Crystal record: SrCaHfTaO6 (I-4)

This crystal was modelled from Sr2HfRuO6 (I4/m; itself made from SrRuO3 by substitution) by replacing 50% of the Sr by Ca in an ordered pattern, then replacing Ru by Ir, then replacing Ir by Ta.

We optimised the atoms and lattice with plane-wave PBEsol in VASP, keeping the symmetry. For comparison we relaxed it with the machine-learned potential MACE-MPA-0.

Computing times, on virtual CPUs of a shared server
Method | k-points | One run
PBEsol (VASP) | 8×8×8 | 2.2 min on 2 CPUs
r2SCAN (VASP) | 8×8×8 | 5.4 min on 6 CPUs
MACE-MPA-0 | n/a | under 1 s on 1 CPU
One run is the wall time to compute the 10-atom cell from scratch, at fixed geometry with those k-points, plus any analysis of its bands, orbitals and charges, which differs between methods.

A machine-learned potential finds that this structure, once disturbed, distorts and gains at least 11 meV per atom. The density of states is a broadened average over interpolated bands, and can be 20% or more from the value at the Fermi level itself.

Property | PBEsol | MACE-MPA-0
Formation energy (eV/atom) | −3.192 | −3.243
Volume per atom (Å³) | 12.84 | 13.27
Density of states at E_F (states/eV per atom) | 0.24 | n/a

It has no band gap in PBEsol, and the states at the Fermi level are mainly Ta d and Hf d.

At 0 K, MACE-MPA-0 finds it unstable, with imaginary vibration at the zone centre (down to 107i cm⁻¹).

The crystal is tetragonal, I-4 (No. 82), with a = 5.612 Å, c = 8.151 Å. Its sites are O 8g (0.188, 0.695, 0.008), 4e (0, 0, 0.247); Ca 2c (0, 1/2, 1/4); Sr 2d (1/2, 0, 1/4); Ta 2a (0, 0, 0); Hf 2b (0, 0, 1/2).